Relaxed structures: InAlSb2

Biaxial strain was applied to InAlSb2 in the (110) plane. Positive strain is tensile. Indices refer to the conventional cell of the ordered crystal (P-4m2). On the cubic axes of the simpler crystal in which Al and In aren't told apart, (110) is of the type {100}. The atoms and the rest of the lattice relaxed, so that the only stress is the imposed one.

InAlSb2 (P-4m2), -1% biaxial strain in the (110) plane, relaxed in PBEsol (VASP):
{"group": "C222", "cell": {"a": 6.282, "b": 6.411, "c": 6.26}, "sites": [["Al", "2a", 0, 0, 0], ["In", "2c", 0, 0.5, 0.5], ["Sb", "4k", 0.25, 0.25, 0.7664]]}

InAlSb2 (P-4m2), +1% biaxial strain in the (110) plane, relaxed in PBEsol (VASP):
{"group": "C222", "cell": {"a": 6.279, "b": 6.409, "c": 6.386}, "sites": [["Al", "2a", 0, 0, 0], ["In", "2c", 0, 0.5, 0.5], ["Sb", "4k", 0.25, 0.25, 0.234]]}

InAlSb2 (P-4m2), +2% biaxial strain in the (110) plane, relaxed in PBEsol (VASP):
{"group": "C222", "cell": {"a": 6.211, "b": 6.473, "c": 6.45}, "sites": [["Al", "2a", 0, 0, 0], ["In", "2c", 0, 0.5, 0.5], ["Sb", "4k", 0.25, 0.25, 0.2342]]}

InAlSb2 (P-4m2), +2% biaxial strain in the (110) plane, other dimensions held, relaxed in PBEsol (VASP):
{"group": "C222", "cell": {"a": 6.346, "b": 6.473, "c": 6.45}, "sites": [["Al", "2a", 0, 0, 0], ["In", "2c", 0, 0.5, 0.5], ["Sb", "4k", 0.25, 0.25, 0.2343]]}
